Orthorhombic W3Mn3B4 from first principles

The starting structure is that of Mo3Mn3B4 (Amm2), with Mo replaced by W.

PBEsol: plane-wave DFT (GPAW), gave the structure
MACE-MPA-0: machine-learned potential, relaxed for itself
LAK: meta-GGA DFT (VASP), at the PBEsol geometry

Computing times, on virtual CPUs of a shared server
Method | k-points | One run
PBEsol (GPAW) | 9×5×5 | 3.5 min on 8 CPUs
LAK (VASP) | 9×5×5 | not given
MACE-MPA-0 | n/a | under 1 s on 1 CPU
One run is the wall time to compute the 10-atom cell from scratch, at fixed geometry with those k-points, plus any analysis of its bands, orbitals and charges, which differs between methods.

The density of states is a broadened average over interpolated bands, and can be 20% or more from the value at the Fermi level itself. The formation energy's elemental references include antiferromagnetic fcc Mn. The spins were started parallel, and another order may lie lower.

Property | PBEsol | MACE-MPA-0 | LAK
Formation energy (eV/atom) | −0.444 | −0.424 | n/a
Spin moment per atom (μB) | 0.47 | n/a | 0.73
Volume per atom (Å³) | 9.98 | 10.02 | n/a
Bulk modulus (GPa) | n/a | 274 | n/a
Density of states at E_F (states/eV per atom) | 0.56 | n/a | 0.29

It has no band gap in PBEsol, and the states at the Fermi level are mainly Mn d and W d.

At 0 K, MACE-MPA-0 finds no imaginary vibration in a supercell of 20 atoms.

The crystal is orthorhombic (Amm2). Its primitive cell in JSON:
{"lattice_angstrom": [[0.0, 0.0, -3.1415], [3.9573, 4.0158, 0.0], [3.9573, -4.0158, 0.0]], "species": ["B", "B", "B", "B", "Mn", "Mn", "Mn", "W", "W", "W"], "fractional": [[0.0, 0.1143, 0.1143], [0.0, 0.8734, 0.8734], [0.0, 0.6223, 0.3968], [0.0, 0.3968, 0.6223], [0.0, 0.5005, 0.9958], [0.0, 0.9958, 0.5005], [0.5, 0.6778, 0.6778], [0.5, 0.3264, 0.3264], [0.5, 0.174, 0.8187], [0.5, 0.8187, 0.174]]}